Monoclinic Ag2As2S3TeSe2 from first principles

This crystal was built from Ag2P2S3Te3 (Cm; itself made from AgPS3 by substitution) by replacing P by As, then replacing 66.7% of the Te by Se in an ordered pattern.

How was it computed?
PBEsol: plane-wave DFT (GPAW), gave the structure
HSE03: hybrid DFT (our DFT code), at the PBEsol geometry
PET-OMat-S: machine-learned potential, relaxed for itself

Computing times, on virtual CPUs of a shared Intel Xeon (Granite Rapids) server
Method | k-points | One run
PBEsol (GPAW) | 5×5×6 | not given
r2SCAN (our DFT code) | 5×5×6 | 5.7 min on 1 CPU
HSE03 (our DFT code) | 3×3×3 | 4.4 min on 2 CPUs
PET-OMat-S | n/a | under 1 s on 1 CPU
One run is the wall time to compute the 10-atom cell from scratch, at fixed geometry with those k-points, plus any analysis of its bands, orbitals and charges, which differs between methods.

The HSE03 k-mesh misses a band edge, which was reached by a step of 0.29 eV along the PBEsol bands. Spin-orbit coupling is left out of the properties listed below, though the crystal holds Te. The formation energy's elemental references include the S8 molecule.

Where are the atoms?
Monoclinic, Cm (No. 8), with a = 11.160 Å, b = 7.246 Å, c = 6.568 Å, β = 120.4°
As 2a (0.3348, 0, 0.399), 2a (0.6684, 0, 0.572)
S 2a (0.7267, 0, 0.296), 2a (0.8283, 0, 0.938), 2a (0.1571, 0, 0.032)
Ag 4b (0.0071, 0.277, 0.038)
Te 2a (0.2694, 0, 0.740)
Se 4b (0.0006, 0.247, 0.473)

Ag has 3 S at 2.63 to 2.70, 1 Se at 2.90 and 1 Te at 2.87 Å.

What does the calculation predict?
Property | PBEsol | HSE03 | PET-OMat-S
Band gap (eV) | 0.08 | 0.61 | n/a
Formation energy (eV/atom) | 0.027 | n/a | 0.021
Volume per atom (Å³) | 22.90 | n/a | 25.86

What is known of its stability?
At 0 K, PET-OMat-S finds a vibration that is very soft or unstable. In PBEsol it is unstable against its elements.